Relaxed structures: AgAl5

In AgAl5, one Al atom in 30 (next to 1 Ag and 11 Al) was replaced by B or Ti. All runs used one cell of 36 atoms, in which the atoms and the lattice relaxed.

AgAl5 (P2/m), relaxed in LDA:
{"group": "P2/m", "cell": {"a": 4.873, "b": 2.87, "c": 6.795, "beta": 90.49}, "sites": [["Ag", "1a", 0, 0, 0], ["Al", "1e", 0.5, 0.5, 0], ["Al", "2m", 0.333, 0, 0.3353], ["Al", "2n", 0.1704, 0.5, 0.6648]]}

B substituting for Al (next to 1 Ag and 11 Al) in AgAl5 (P2/m), 1 in 30, relaxed in LDA:
36
Lattice="-4.7582 0.0525 6.7552 4.863 0.2258 6.8292 0.1534 8.6689 0.1726" pbc="T T T"
Ag 0.095 2.961 0.121
Al 1.634 5.738 2.281
Al -0.73 7.252 2.33
Al -0.698 1.482 2.412
Al 1.683 2.924 2.406
Al -0.766 4.364 2.37
Al 1.741 8.61 2.411
Al 1.33 1.276 4.587
Al -1.425 2.909 4.61
Al 0.896 4.41 4.636
Al -1.543 5.884 4.615
Al 0.912 7.192 4.558
Al 3.34 3.109 4.689
Al -1.347 8.732 4.752
Al 2.825 7.814 6.468
Ag -4.678 0.198 6.825
Ag 0.21 0.175 6.838
Al -2.282 4.405 6.83
Al -2.168 1.524 6.931
Ag 0.112 3.078 6.919
Al 2.53 4.654 6.94
Ag 0.218 5.977 6.878
Al -2.281 7.287 6.853
Al 2.548 1.804 6.964
Al 1.682 0.247 9.145
Al -0.672 4.48 9.121
Al -0.694 7.314 9.087
Al 1.71 3.122 9.184
Al 1.748 6.104 9.203
Al -0.839 1.383 9.479
B -1.754 8.183 10.932
Al -1.479 5.922 11.293
Al 1.01 4.649 11.391
Al 1.025 1.799 11.46
Al 0.599 7.787 11.475
Ag 0.118 6.118 13.572

Ti substituting for Al (next to 1 Ag and 11 Al) in AgAl5 (P2/m), 1 in 30, relaxed in LDA:
36
Lattice="-4.8554 0 6.8447 4.8366 0 6.8318 0 8.5771 0" pbc="T T T"
Al 1.573 2.883 2.244
Al 1.573 5.695 2.244
Al 1.641 0 2.324
Al -0.798 1.45 2.297
Al -0.862 4.289 2.275
Al -0.798 7.127 2.297
Al 0.83 1.427 4.547
Al 0.827 4.289 4.531
Al 0.83 7.15 4.547
Al -1.625 0 4.558
Ti 3.207 0 4.56
Al -1.616 2.86 4.57
Al -1.616 5.717 4.57
Ag 0.005 0 6.837
Al 2.452 1.407 6.821
Al -2.451 4.289 6.818
Al 2.406 4.289 6.83
Al 2.452 7.17 6.821
Ag -4.781 0 6.93
Al -2.42 1.449 6.86
Ag 0.006 2.857 6.879
Ag 0.006 5.721 6.879
Al -2.42 7.128 6.86
Al 1.645 0 9.117
Al 1.602 2.842 9.141
Al -0.867 4.289 9.146
Al 1.602 5.735 9.141
Al -0.851 1.408 9.151
Al -0.851 7.169 9.151
Al 0.788 1.39 11.382
Al -1.657 2.804 11.36
Al 0.794 4.289 11.37
Al -1.657 5.773 11.36
Al 0.788 7.187 11.382
Ag -0.051 2.858 13.606
Ag -0.051 5.72 13.606
